Relaxed structures from a DFT study of interstitial Si in AlN (P63mc)

They can include metastable forms and reference structures, such as a clean host or a free molecule. Learned potentials proposed many of the starting structures, and made any amorphous part.

A periodic cell (Al32N32Si, charge +2), relaxed in r2SCAN:
65
Lattice="7.7677 2.6908 -4.9791 -1.5535 8.0724 -4.9791 7.7677 2.6908 4.9791" pbc="T T T"
Si 6.224 10.758 -8.611
N 4.788 9.934 -7.94
N 7.654 9.932 -7.929
Al 3.123 8.978 -7.455
Al 6.22 8.773 -7.253
N 4.635 6.295 -5.57
N 7.766 6.256 -5.577
N 3.135 8.984 -5.569
N 9.321 8.971 -5.569
N 10.895 11.674 -5.576
N 6.227 8.927 -5.439
Al 7.774 4.42 -5.259
Al 12.491 12.585 -5.261
Al 3.088 7.189 -4.984
Al 9.31 7.166 -4.981
Al 10.879 9.882 -4.981
Al 6.206 7.094 -4.943
Al 7.799 9.849 -4.93
Al 4.657 9.854 -4.931
N 1.519 4.512 -3.085
N 4.622 4.508 -3.083
N 10.901 4.509 -3.081
N 6.212 7.089 -3.087
N 3.068 7.192 -3.084
N 9.302 7.153 -3.083
N 12.387 7.2 -3.091
N 13.974 9.832 -3.081
N 4.669 9.856 -3.054
N 7.792 9.853 -3.055
N 10.886 9.895 -3.082
N 7.773 4.342 -2.966
Al 6.232 8.903 -2.587
Al 3.073 3.615 -2.485
Al 1.549 6.282 -2.481
Al 4.621 6.294 -2.485
Al 7.769 6.261 -2.476
Al 10.874 6.304 -2.482
Al 3.117 8.971 -2.499
Al 9.348 8.954 -2.5
Al 12.406 8.958 -2.481
Al 6.04 3.688 -2.285
Al 9.495 3.681 -2.275
N 1.661 0.951 -0.723
N 13.882 6.337 -0.715
N 6.223 8.848 -0.725
N 3.099 3.606 -0.597
N 7.769 6.247 -0.591
N 4.641 6.276 -0.597
N 10.848 6.293 -0.592
N 9.311 8.976 -0.597
N 6.191 3.602 -0.47
N 9.365 3.599 -0.461
Al 7.722 9.892 -0.291
Al 3.135 1.821 -0.022
Al 4.602 4.518 0.034
Al 7.777 4.495 0.048
Al 10.942 4.533 0.036
Al 6.205 7.139 -0.023
Al 9.301 7.186 -0.006
Al 12.391 7.198 -0.019
N 7.782 4.484 1.925
N 10.949 4.53 1.892
Al 6.175 3.611 2.4
Al 9.387 3.607 2.393
Al 7.772 6.271 2.48

A periodic cell (Al32N32Si, charge +4), relaxed in r2SCAN:
65
Lattice="7.7677 2.6908 -4.9791 -1.5535 8.0724 -4.9791 7.7677 2.6908 4.9791" pbc="T T T"
N 7.733 9.834 -8.087
N 4.669 9.858 -8.084
Al 6.201 8.929 -7.47
N 4.664 6.225 -5.575
N 3.2 8.872 -5.641
N 6.236 8.922 -5.57
N 9.283 9.085 -5.632
N 10.833 11.684 -5.59
N 7.793 6.124 -5.508
Al 9.281 7.366 -5.224
Si 7.62 4.39 -5.101
Al 3.116 7.112 -4.996
Al 6.161 7.151 -4.959
Al 4.688 9.831 -4.995
Al 7.722 9.873 -4.951
Al 10.864 9.885 -4.999
Al 12.407 12.507 -4.988
Al 4.625 4.485 -4.928
Al 9.387 5.412 -4.007
N 7.826 4.518 -3.249
N 10.768 4.511 -3.151
N 9.294 7.071 -3.155
N 3.076 7.182 -3.109
N 6.155 7.17 -3.08
N 12.425 7.158 -3.076
N 7.742 9.835 -3.058
N 10.856 9.813 -3.109
N 13.968 9.837 -3.063
N 4.616 9.855 -3.1
N 1.524 4.475 -3.013
N 4.642 4.465 -3.047
Al 10.915 11.597 -2.554
Al 6.174 3.548 -2.491
Al 3.083 3.563 -2.504
Al 1.534 6.306 -2.549
Al 4.609 6.274 -2.479
Al 3.078 8.961 -2.517
Al 6.163 8.958 -2.492
Al 9.306 8.953 -2.504
Al 12.42 8.95 -2.494
Al 9.314 3.444 -2.401
Al 7.634 6.347 -2.401
Al 10.968 6.327 -2.355
N 6.193 3.565 -0.61
N 9.279 3.591 -0.562
N 4.615 6.249 -0.59
N 7.734 6.264 -0.563
N 13.984 6.276 -0.596
N 6.177 8.947 -0.602
N 9.294 8.948 -0.604
N 1.435 0.968 -0.543
N 2.991 3.514 -0.525
N 10.853 6.267 -0.519
Al 3.251 1.654 -0.285
Al 4.635 4.469 0.011
Al 7.722 4.474 0.014
Al 10.847 4.464 0.046
Al 6.16 7.158 0.018
Al 9.281 7.168 0.041
Al 7.718 9.812 -0.005
N 7.742 4.457 1.905
N 10.864 4.442 1.977
Al 6.192 3.558 2.427
Al 9.278 3.558 2.443
Al 7.735 6.236 2.447

A periodic cell (Al32N32Si), relaxed in r2SCAN:
65
Lattice="7.7677 2.6908 -4.9791 -1.5535 8.0724 -4.9791 7.7677 2.6908 4.9791" pbc="T T T"
Si 6.63 10.544 -8.32
N 4.83 9.872 -7.998
Al 3.163 8.973 -7.435
Al 6.202 8.586 -7.285
N 3.133 8.987 -5.551
N 9.303 8.997 -5.588
N 7.775 6.25 -5.55
N 4.64 6.287 -5.536
N 6.223 8.925 -5.482
N 10.911 11.701 -5.546
Al 4.648 4.499 -4.955
Al 3.092 7.194 -4.966
Al 9.304 7.179 -4.977
Al 4.66 9.886 -4.962
Al 7.769 9.912 -4.988
Al 10.876 9.9 -4.992
Al 12.527 12.61 -5.021
Al 7.808 4.384 -4.939
Al 6.221 7.103 -4.915
N -0.093 6.436 -3.36
N 4.647 4.508 -3.053
N 3.039 7.189 -3.067
N 6.138 7.227 -3.074
N 9.312 7.229 -3.079
N 12.393 7.157 -3.069
N 13.913 9.641 -3.051
N 4.608 9.9 -3.091
N 7.769 9.879 -3.086
N 10.899 9.897 -3.089
N 1.608 4.38 -3.045
N 10.84 4.533 -3.042
N 7.646 4.777 -3.017
Al 6.159 9.005 -2.569
Al 0.024 3.524 -2.454
Al 1.534 6.182 -2.507
Al 4.62 6.312 -2.47
Al 10.861 6.327 -2.475
Al 3.071 8.993 -2.466
Al 9.343 9.008 -2.522
Al 3.144 3.569 -2.437
Al 6.2 3.742 -2.389
Al 7.707 6.479 -2.428
Al 12.362 8.893 -2.448
Al 9.247 4.011 -2.226
N 1.656 0.918 -0.697
N 6.164 8.896 -0.73
N 3.113 3.602 -0.553
N 4.641 6.282 -0.583
N 10.867 6.306 -0.582
N 13.937 6.322 -0.605
N 9.368 8.967 -0.648
N 6.216 3.622 -0.534
N 7.763 6.333 -0.54
N 9.345 3.704 -0.405
Al 7.742 9.8 -0.233
Al 3.11 1.802 0.015
Al 4.639 4.509 0.036
Al 6.196 7.191 0.036
Al 9.321 7.204 0.046
Al 10.95 4.546 0.061
Al 7.741 4.552 0.088
N 7.768 4.454 1.941
N 10.989 4.504 1.921
Al 9.38 3.616 2.429
Al 6.189 3.604 2.502

A periodic cell (Al32N32Si, charge -2), relaxed in r2SCAN:
65
Lattice="7.7677 2.6908 -4.9791 -1.5535 8.0724 -4.9791 7.7677 2.6908 4.9791" pbc="T T T"
N 7.871 9.769 -8.02
N 4.627 9.764 -7.891
Al 3.087 8.935 -7.391
Al 6.245 8.983 -7.423
N 7.743 6.287 -5.67
Al 7.591 4.388 -5.556
N 4.69 6.268 -5.494
N 3.061 8.93 -5.515
N 9.364 8.933 -5.504
N 6.269 8.962 -5.548
N 10.962 11.681 -5.476
Al 4.656 9.78 -5.013
Al 4.876 4.434 -4.885
Al 9.27 7.108 -4.888
Al 0.025 7.208 -4.941
Al 3.135 7.167 -4.889
Al 6.246 7.166 -4.946
Al 7.812 9.823 -4.909
Al 10.904 9.893 -4.916
Al 12.495 12.79 -4.871
N 6.741 3.914 -4.046
N 12.336 7.276 -3.167
N 4.722 9.792 -3.185
N 1.572 4.476 -3.04
N 11.056 4.492 -2.992
Si 7.955 4.562 -2.998
N 3.132 7.192 -2.997
N 6.191 7.283 -3.039
N 9.385 7.298 -2.989
N 7.801 9.85 -3.034
N 10.892 9.886 -3.026
N 13.951 9.893 -3.044
N 4.523 4.506 -2.911
Al 6.045 3.504 -2.355
Al 3.047 3.562 -2.405
Al 1.632 6.214 -2.416
Al 4.691 6.293 -2.44
Al 10.924 6.304 -2.412
Al 3.253 9.005 -2.394
Al 9.378 9.036 -2.415
Al 12.43 8.973 -2.431
Al 6.21 9.053 -2.434
Al 9.655 3.41 -2.324
Al 7.771 6.614 -2.315
N 13.748 6.147 -1.134
N 1.551 0.877 -0.685
N 4.681 6.326 -0.563
N 3.04 3.549 -0.524
N 10.923 6.307 -0.511
N 6.219 9.046 -0.526
N 9.358 8.999 -0.529
N 6.107 3.541 -0.409
N 9.469 3.538 -0.446
N 7.784 6.431 -0.441
Al 7.78 4.498 -0.271
Al 4.559 4.531 -0.021
Al 3.052 1.772 0.085
Al 10.973 4.52 0.067
Al 9.395 7.215 0.072
Al 6.183 7.255 0.072
N 7.791 4.504 1.815
N 10.913 4.496 1.946
Al 6.14 3.572 2.074
Al 9.346 3.592 2.394
Al 7.756 6.308 2.387

A periodic cell (Al32N32Si, charge -4), relaxed in r2SCAN:
65
Lattice="7.7677 2.6908 -4.9791 -1.5535 8.0724 -4.9791 7.7677 2.6908 4.9791" pbc="T T T"
Si 5.316 9.919 -8.508
Al 6.77 8.76 -7.391
Al 3.03 8.954 -7.312
N 10.768 11.697 -5.772
Al 12.406 12.611 -5.622
N 7.825 6.173 -5.462
N 4.655 6.308 -5.538
N 6.276 8.915 -5.478
N 9.47 8.931 -5.489
N 2.991 8.912 -5.39
Al 4.623 9.947 -5.247
Al 7.859 9.926 -5.166
Al 4.648 4.518 -4.984
Al 3.088 7.138 -4.976
Al 6.256 7.109 -4.993
Al 9.37 7.128 -4.983
Al 10.959 9.996 -4.99
Al 7.692 4.276 -4.841
N 0.271 6.031 -3.812
N 4.595 9.909 -3.162
N 7.846 9.9 -3.229
N 10.74 4.509 -3.063
N 4.684 4.601 -3.063
N 3.089 7.142 -3.095
N 6.219 7.171 -3.134
N 9.324 7.197 -3.108
N 12.293 7.23 -3.058
N 10.958 9.955 -3.102
N 1.712 4.304 -2.869
N 7.747 4.629 -2.93
N 14.084 9.612 -2.902
Al 6.244 9.006 -2.809
Al 2.994 8.964 -2.672
Al 9.391 8.997 -2.656
Al 1.549 6.235 -2.466
Al 4.675 6.378 -2.457
Al 0.125 3.449 -2.355
Al 3.274 3.512 -2.428
Al 9.211 3.484 -2.368
Al 10.797 6.298 -2.413
Al 7.781 6.408 -2.415
Al 12.44 8.988 -2.432
Al 6.189 3.898 -2.225
N 5.812 2.156 -2.144
N 6.255 8.998 -0.979
N 13.895 6.428 -0.836
N 9.452 9.01 -0.839
N 1.553 0.878 -0.617
N 4.731 6.413 -0.56
N 3.201 3.566 -0.54
N 9.306 3.724 -0.486
N 7.776 6.407 -0.541
N 10.825 6.358 -0.514
N 6.233 3.845 -0.319
Al 7.782 9.787 -0.262
Al 10.88 4.556 0.002
Al 3.036 1.794 0.057
Al 4.619 4.637 0.077
Al 7.826 4.663 0.084
Al 6.317 7.449 0.181
Al 9.186 7.408 0.213
N 7.842 4.445 1.925
N 10.907 4.443 1.894
Al 6.174 3.693 2.274
Al 9.353 3.559 2.447

A periodic cell (Al32N32Si, charge -3, atomic moments summing to 0.3 μB), relaxed in r2SCAN:
65
Lattice="7.7677 2.6908 -4.9791 -1.5535 8.0724 -4.9791 7.7677 2.6908 4.9791" pbc="T T T"
N 7.88 9.775 -8.013
N 4.624 9.753 -7.867
Al 3.086 8.933 -7.386
Al 6.248 8.99 -7.415
N 7.739 6.294 -5.69
Al 7.612 4.398 -5.496
N 4.693 6.264 -5.489
N 3.063 8.921 -5.514
N 9.375 8.926 -5.51
N 6.276 8.955 -5.54
N 10.972 11.692 -5.481
Al 4.659 9.775 -5.016
Al 4.9 4.418 -4.894
Al 9.263 7.102 -4.895
Al 0.026 7.213 -4.934
Al 3.143 7.162 -4.884
Al 6.251 7.16 -4.936
Al 7.822 9.804 -4.903
Al 10.901 9.901 -4.915
Al 12.494 12.829 -4.877
N 6.667 3.87 -4.042
N 12.299 7.261 -3.162
N 4.727 9.784 -3.189
N 1.569 4.479 -3.041
N 11.072 4.471 -3.017
Si 7.929 4.55 -2.997
N 3.147 7.186 -2.994
N 6.203 7.288 -3.028
N 9.373 7.322 -3.018
N 7.796 9.848 -3.031
N 10.886 9.886 -3.025
N 13.936 9.894 -3.035
N 4.513 4.513 -2.885
Al 3.043 3.564 -2.406
Al 1.637 6.221 -2.418
Al 4.709 6.291 -2.428
Al 10.857 6.267 -2.41
Al 3.259 9 -2.404
Al 9.368 9.038 -2.414
Al 12.421 8.957 -2.427
Al 6.212 9.054 -2.424
Al 9.651 3.447 -2.3
Al 6.032 3.5 -2.326
Al 7.799 6.598 -2.293
N 13.809 6.19 -1.186
N 1.56 0.869 -0.708
N 3.031 3.54 -0.527
N 4.677 6.332 -0.549
N 10.935 6.304 -0.503
N 9.364 9.001 -0.526
N 6.213 9.061 -0.514
N 6.102 3.541 -0.372
N 9.497 3.501 -0.42
Al 7.817 4.52 -0.363
N 7.764 6.474 -0.417
Al 4.545 4.53 -0.014
Al 3.047 1.762 0.079
Al 10.975 4.517 0.069
Al 9.395 7.212 0.072
Al 6.172 7.274 0.083
N 7.808 4.519 1.758
N 10.914 4.496 1.948
Al 6.154 3.588 2.022
Al 9.331 3.598 2.372
Al 7.748 6.297 2.368

A periodic cell (Al32N32Si, charge -1, atomic moments summing to 0.5 μB), relaxed in r2SCAN:
65
Lattice="7.7677 2.6908 -4.9791 -1.5535 8.0724 -4.9791 7.7677 2.6908 4.9791" pbc="T T T"
N 7.859 9.77 -8.016
N 4.617 9.746 -7.911
Al 3.08 8.915 -7.4
Al 6.241 8.972 -7.424
Al 7.596 4.385 -5.556
N 7.753 6.28 -5.638
N 4.69 6.269 -5.502
N 3.079 8.941 -5.524
N 9.361 8.943 -5.512
N 6.271 8.963 -5.55
N 10.952 11.679 -5.494
Al 4.673 9.803 -5.029
Al 4.829 4.447 -4.899
Al 9.289 7.129 -4.905
Al 0.023 7.205 -4.937
Al 3.136 7.172 -4.901
Al 6.242 7.171 -4.942
Al 7.808 9.822 -4.906
Al 10.902 9.891 -4.925
Al 12.49 12.757 -4.876
N 6.792 3.9 -3.992
N 12.355 7.254 -3.175
N 4.712 9.824 -3.193
N 1.564 4.474 -3.039
N 11.043 4.493 -3.007
Si 8.002 4.593 -3.038
N 3.123 7.195 -3.009
N 6.178 7.289 -3.037
N 9.37 7.27 -3.001
N 7.797 9.849 -3.029
N 10.887 9.866 -3.034
N 13.952 9.884 -3.037
N 4.513 4.507 -2.945
Al 5.981 3.468 -2.407
Al 3.04 3.561 -2.414
Al 1.627 6.216 -2.424
Al 4.677 6.299 -2.449
Al 10.918 6.3 -2.424
Al 3.245 9.001 -2.414
Al 9.371 9.019 -2.422
Al 12.428 8.965 -2.438
Al 6.2 9.059 -2.438
Al 9.679 3.395 -2.312
Al 7.747 6.639 -2.29
N 13.756 6.162 -1.072
N 1.556 0.887 -0.66
N 4.68 6.325 -0.572
N 3.062 3.556 -0.533
N 6.18 3.581 -0.508
N 10.91 6.303 -0.524
N 6.218 9.041 -0.53
N 9.354 8.998 -0.534
N 9.441 3.549 -0.444
N 7.776 6.41 -0.429
Al 7.812 4.521 -0.116
Al 4.59 4.534 -0.036
Al 3.078 1.776 0.069
Al 10.969 4.519 0.062
Al 9.39 7.218 0.072
Al 6.175 7.254 0.077
N 7.788 4.501 1.869
N 10.91 4.491 1.943
Al 6.135 3.573 2.143
Al 9.361 3.581 2.422
Al 7.755 6.322 2.419

A periodic cell (Al32N32Si, charge +1, atomic moments summing to 0.5 μB), relaxed in r2SCAN:
65
Lattice="7.7677 2.6908 -4.9791 -1.5535 8.0724 -4.9791 7.7677 2.6908 4.9791" pbc="T T T"
Si 6.638 10.531 -8.284
N 4.873 9.898 -8.029
Al 3.157 8.974 -7.442
Al 6.195 8.559 -7.281
N 7.77 6.29 -5.566
N 3.133 8.988 -5.559
N 9.302 8.996 -5.582
N 4.655 6.282 -5.538
N 6.217 8.938 -5.489
N 10.886 11.684 -5.547
Al 12.463 12.579 -5.059
Al 4.652 4.493 -4.954
Al 7.783 4.487 -4.968
Al 3.109 7.19 -4.968
Al 9.312 7.187 -4.977
Al 4.655 9.891 -4.95
Al 7.769 9.906 -4.975
Al 10.874 9.885 -4.99
Al 6.214 7.125 -4.906
N -0.088 6.489 -3.32
N 1.603 4.392 -3.053
N 4.636 4.508 -3.057
N 3.042 7.191 -3.073
N 6.135 7.243 -3.06
N 9.319 7.222 -3.08
N 12.405 7.154 -3.067
N 13.922 9.639 -3.072
N 4.607 9.9 -3.073
N 7.774 9.877 -3.066
N 10.913 9.9 -3.088
N 10.846 4.536 -3.049
N 7.628 4.788 -3.045
Al 1.555 6.185 -2.5
Al 4.616 6.313 -2.473
Al 10.874 6.329 -2.477
Al 12.373 8.889 -2.451
Al 3.063 8.986 -2.472
Al 6.159 9.014 -2.549
Al 9.361 9.001 -2.53
Al 3.134 3.571 -2.44
Al 6.185 3.763 -2.392
Al 7.706 6.49 -2.433
Al 9.242 4.066 -2.264
N 6.173 8.924 -0.686
N 9.395 8.945 -0.651
N 1.606 0.886 -0.621
N 3.105 3.59 -0.556
N 4.638 6.276 -0.588
N 10.878 6.288 -0.583
N 13.967 6.307 -0.578
N 6.214 3.619 -0.54
N 9.331 3.682 -0.454
N 7.767 6.324 -0.547
Al 7.796 9.754 -0.247
Al 3.108 1.797 0.021
Al 4.636 4.5 0.034
Al 6.188 7.171 0.021
Al 9.338 7.181 0.037
Al 7.741 4.539 0.084
Al 10.926 4.529 0.062
N 7.777 4.451 1.947
N 10.961 4.491 1.935
Al 6.196 3.604 2.509
Al 9.366 3.603 2.47
Al 7.796 6.221 2.506

A periodic cell (Al32N32Si, charge +3, atomic moments summing to 0.6 μB), relaxed in r2SCAN:
65
Lattice="7.7677 2.6908 -4.9791 -1.5535 8.0724 -4.9791 7.7677 2.6908 4.9791" pbc="T T T"
N 4.796 9.974 -8.016
N 7.643 9.973 -8.018
Al 3.113 8.994 -7.443
Al 6.221 8.807 -7.263
N 7.769 6.343 -5.571
N 3.143 9.014 -5.56
N 9.307 9.01 -5.568
N 10.848 11.675 -5.569
N 4.669 6.314 -5.548
N 6.223 8.98 -5.449
Al 7.782 4.553 -5.26
Al 12.403 12.557 -5.234
Al 4.639 4.53 -4.962
Al 3.124 7.21 -4.975
Al 9.324 7.213 -4.968
Al 10.872 9.894 -4.968
Al 6.21 7.16 -4.915
Al 4.661 9.89 -4.901
Al 7.791 9.884 -4.904
Si 7.769 2.732 -3.64
N 1.529 4.542 -3.08
N 4.621 4.54 -3.058
N 10.906 4.537 -3.068
N 3.075 7.219 -3.079
N 9.319 7.176 -3.071
N 10.901 9.917 -3.071
N 13.98 9.864 -3.07
N 7.772 4.365 -3.024
N 6.218 7.147 -3.047
N 12.415 7.216 -3.049
N 4.673 9.882 -3.012
N 7.8 9.879 -3.019
Al 0.011 3.631 -2.494
Al 3.075 3.643 -2.462
Al 1.567 6.305 -2.477
Al 4.626 6.327 -2.462
Al 7.778 6.308 -2.465
Al 10.889 6.326 -2.459
Al 3.107 8.99 -2.492
Al 6.239 8.955 -2.523
Al 9.37 8.974 -2.496
Al 12.423 8.983 -2.46
Al 6.038 3.723 -2.276
Al 9.497 3.714 -2.277
N 1.612 0.942 -0.624
N 3.102 3.631 -0.574
N 4.648 6.309 -0.574
N 7.774 6.274 -0.58
N 10.877 6.302 -0.568
N 13.948 6.327 -0.615
N 6.23 8.946 -0.622
N 9.367 8.976 -0.597
N 6.199 3.628 -0.464
N 9.344 3.624 -0.465
Al 7.821 9.867 -0.244
Al 3.137 1.847 0.005
Al 6.21 7.171 0.004
Al 9.328 7.193 0.004
Al 4.614 4.543 0.063
Al 7.773 4.522 0.08
Al 10.914 4.545 0.064
N 10.929 4.545 1.932
N 7.787 4.516 1.973
Al 6.196 3.627 2.457
Al 9.375 3.62 2.453

A periodic cell (Al32N32Si, charge +4), relaxed in r2SCAN:
65
Lattice="7.7677 2.6908 -4.9791 -1.5535 8.0724 -4.9791 7.7677 2.6908 4.9791" pbc="T T T"
N 7.793 9.852 -8.065
N 4.676 9.873 -8.037
Al 3.122 9.005 -7.421
Al 6.242 9.009 -7.421
N 10.987 11.527 -5.657
N 7.806 6.249 -5.534
N 3.101 9.011 -5.53
N 6.225 9.013 -5.527
N 9.331 8.955 -5.544
N 4.666 6.251 -5.31
Al 3.003 7.24 -5.1
Al 6.326 7.236 -5.123
Al 7.786 4.462 -4.96
Al 9.336 7.164 -4.954
Al 4.658 9.901 -4.987
Al 7.803 9.889 -4.998
Al 12.455 12.574 -4.927
Al 10.781 9.784 -4.756
Si 4.67 6.174 -3.47
N 4.675 4.502 -3.18
N 1.589 4.482 -3.065
N 7.747 4.486 -3.071
N 10.804 4.509 -3.125
N 9.267 7.181 -3.057
N 4.666 9.836 -3.071
N 7.846 9.892 -3.103
N 3.265 7.154 -3.048
N 6.065 7.153 -3.04
N 12.427 7.16 -3.004
N 10.874 9.862 -2.896
N 14.022 9.865 -2.889
Al 3.01 9.093 -2.636
Al 6.318 9.082 -2.635
Al 3.124 3.597 -2.484
Al 6.229 3.605 -2.461
Al 9.295 3.582 -2.497
Al 1.575 6.247 -2.456
Al 10.823 6.28 -2.504
Al 12.446 8.945 -2.483
Al 0.077 3.549 -2.441
Al 7.751 6.243 -2.436
Al 9.305 8.937 -2.427
Al 4.669 7.709 -1.518
N 6.134 8.831 -0.675
N 1.551 0.861 -0.601
N 3.13 3.614 -0.591
N 6.208 3.613 -0.573
N 9.346 3.576 -0.607
N 10.866 6.211 -0.621
N 14.031 6.227 -0.611
N 7.782 6.261 -0.549
N 9.296 8.929 -0.546
N 4.672 6.353 -0.319
Al 12.44 6.987 -0.142
Al 3.068 1.823 -0.034
Al 10.888 4.437 -0.022
Al 4.667 4.503 0.033
Al 7.797 4.464 0.009
Al 9.343 7.129 0.027
Al 7.751 9.84 -0.003
Al 6.333 7.091 0.226
N 7.799 4.472 1.903
N 10.928 4.494 1.877
Al 6.255 3.586 2.482
Al 9.364 3.605 2.484

A periodic cell (Al32N32Si), relaxed in r2SCAN:
65
Lattice="7.7677 2.6908 -4.9791 -1.5535 8.0724 -4.9791 7.7677 2.6908 4.9791" pbc="T T T"
N 4.692 9.737 -8.242
N 7.762 9.865 -8.007
Al 3.17 8.999 -7.463
Al 6.202 8.954 -7.468
N 4.638 6.313 -5.569
N 7.729 6.313 -5.552
N 6.241 8.878 -5.559
N 10.824 11.665 -5.551
N 3.172 9.022 -5.531
N 9.292 8.981 -5.53
Al 7.871 4.507 -5.154
Al 12.458 12.451 -5.157
Al 3.085 7.175 -4.967
Al 7.725 9.887 -4.965
Al 6.206 7.117 -4.945
Al 0.027 7.154 -4.919
Al 9.205 7.205 -4.923
Al 10.791 9.939 -4.925
Al 4.771 9.596 -4.705
N 7.889 4.516 -3.259
Al 6.284 3.543 -3.232
N 4.596 4.518 -3.21
N 1.543 4.515 -3.081
N 10.897 4.489 -3.064
N 3.072 7.164 -3.08
N 13.985 9.839 -3.066
N 7.769 9.861 -3.066
N 6.22 7.116 -3.046
N 9.294 7.181 -3.033
N 12.376 7.199 -3.008
N 10.855 9.88 -3.035
N 4.672 9.681 -2.815
Al 3.095 3.614 -2.484
Al 9.324 3.6 -2.489
Al 7.769 6.203 -2.482
Al 1.542 6.28 -2.452
Al 4.628 6.268 -2.486
Al 10.841 6.261 -2.459
Al 9.317 8.968 -2.463
Al 12.424 8.998 -2.461
Al 0.017 3.659 -2.425
Al 3.051 8.914 -2.424
Al 6.296 8.883 -2.41
Si 5.924 3.729 -1.004
N 1.652 0.837 -0.559
N 2.916 3.598 -0.571
N 9.41 3.603 -0.581
N 7.756 6.194 -0.553
N 10.833 6.272 -0.588
N 4.558 6.414 -0.572
N 6.311 8.902 -0.559
N 9.325 8.964 -0.576
N 13.998 6.265 -0.489
Al 12.373 7.205 -0.107
Al 3.129 1.823 0.034
Al 10.917 4.511 0.036
Al 6.199 7.13 0.034
Al 9.309 7.188 0.011
Al 4.283 4.687 0.112
Al 8.049 4.52 0.264
N 6.741 3.281 0.382
N 10.927 4.502 1.934
N 7.933 4.565 2.159
Al 6.282 3.548 2.256
Al 9.431 3.555 2.568

A periodic cell (Al32N32Si), relaxed in r2SCAN:
65
Lattice="7.7677 2.6908 -4.9791 -1.5535 8.0724 -4.9791 7.7677 2.6908 4.9791" pbc="T T T"
N 4.879 10.019 -8.388
N 7.771 9.889 -8.047
Al 6.182 9.008 -7.51
Si 2.589 8.721 -6.494
N 4.593 6.327 -5.573
N 7.732 6.325 -5.562
N 6.144 8.999 -5.591
N 9.248 8.97 -5.595
N 10.901 11.701 -5.515
Al 12.581 12.674 -5.275
Al 10.872 9.782 -5.196
Al -0.004 7.194 -4.955
Al 6.172 7.209 -5.007
Al 9.271 7.226 -4.953
Al 7.728 9.882 -4.983
Al 7.686 4.554 -4.949
Al 4.645 9.885 -4.9
N 2.99 8.958 -4.809
Al 3.063 7.019 -4.737
Al 11.064 11.778 -3.489
N 10.927 9.817 -3.333
N 1.533 4.478 -3.058
N 4.654 4.48 -3.096
N 7.725 4.557 -3.062
N 6.2 7.191 -3.116
N 12.419 7.202 -3.104
N 9.297 7.281 -3.06
N 7.757 9.894 -3.112
N 13.982 9.892 -3.081
N 4.705 9.919 -2.961
N 10.766 4.58 -2.87
N 3.109 7.101 -2.877
Al 3.081 8.996 -2.636
Al -0.008 3.589 -2.479
Al 3.097 3.586 -2.514
Al 6.206 3.576 -2.525
Al 9.223 3.596 -2.468
Al 1.49 6.246 -2.467
Al 4.72 6.244 -2.473
Al 7.769 6.337 -2.481
Al 10.837 6.407 -2.46
Al 6.268 8.969 -2.527
Al 12.409 9.013 -2.535
Al 9.358 9.148 -2.448
N 13.948 6.402 -0.669
N 6.294 8.939 -0.666
N 3.063 3.577 -0.572
N 6.181 3.554 -0.6
N 9.251 3.574 -0.612
N 4.719 6.24 -0.62
N 7.753 6.264 -0.587
N 10.849 6.366 -0.604
N 1.453 0.949 -0.495
N 9.304 8.929 -0.491
Al 10.777 4.553 -0.2
Al 4.643 4.473 -0.009
Al 7.741 4.481 0.009
Al 6.223 7.182 -0.003
Al 9.279 7.151 0.034
Al 12.403 7.202 -0.016
Al 2.896 1.898 0.254
N 10.835 4.581 1.678
N 7.803 4.5 1.9
Al 9.422 3.589 2.52
Al 6.228 3.671 2.455

A periodic cell (Al32N32Si, atomic moments summing to 1 μB), relaxed in r2SCAN:
65
Lattice="7.7677 2.6908 -4.9791 -1.5535 8.0724 -4.9791 7.7677 2.6908 4.9791" pbc="T T T"
N 4.708 9.717 -8.301
N 7.783 9.853 -8.011
Al 6.207 8.975 -7.467
Al 3.181 9.026 -7.443
N 4.664 6.342 -5.553
N 7.758 6.348 -5.566
N 10.805 11.626 -5.566
N 3.152 8.977 -5.503
N 6.195 8.976 -5.533
N 9.31 8.97 -5.526
Al 7.913 4.535 -5.201
Al 12.452 12.397 -5.2
Al 7.759 9.866 -4.962
Al 0.039 7.148 -4.931
Al 3.108 7.168 -4.932
Al 6.214 7.167 -4.937
Al 9.27 7.196 -4.911
Al 10.827 9.893 -4.911
Al 4.683 9.744 -4.748
Al 6.309 3.527 -3.454
N 4.614 4.506 -3.284
N 7.917 4.51 -3.323
N 7.783 9.852 -3.072
N 1.587 4.489 -3.041
N 10.892 4.469 -3.044
N 3.116 7.137 -3.042
N 6.226 7.118 -3.043
N 9.282 7.17 -3.023
N 10.854 9.894 -3.024
N 14 9.851 -3.045
N 12.336 7.223 -2.84
N 4.684 9.735 -2.841
Al 3.169 3.597 -2.454
Al 9.307 3.584 -2.488
Al 4.679 6.213 -2.454
Al 7.75 6.177 -2.463
Al 0.036 3.65 -2.44
Al 10.797 6.242 -2.428
Al 1.57 6.264 -2.444
Al 3.067 8.9 -2.44
Al 6.298 8.887 -2.443
Al 9.329 8.959 -2.442
Al 12.417 9.047 -2.429
Si 5.919 3.763 -1.315
N 1.665 0.834 -0.589
N 9.302 3.593 -0.553
N 10.817 6.237 -0.574
N 6.319 8.897 -0.589
N 9.348 8.949 -0.551
N 3.048 3.599 -0.497
N 7.78 6.229 -0.522
N 4.616 6.315 -0.497
N 14.011 6.256 -0.498
Al 12.345 7.219 -0.18
Al 3.138 1.79 0.05
Al 10.877 4.481 0.042
Al 6.228 7.143 0.049
Al 9.324 7.171 0.047
Al 7.882 4.519 0.233
Al 4.468 4.59 0.269
N 6.262 3.555 0.36
N 10.926 4.496 1.936
N 7.889 4.523 2.14
Al 6.233 3.571 2.373
Al 9.43 3.548 2.537
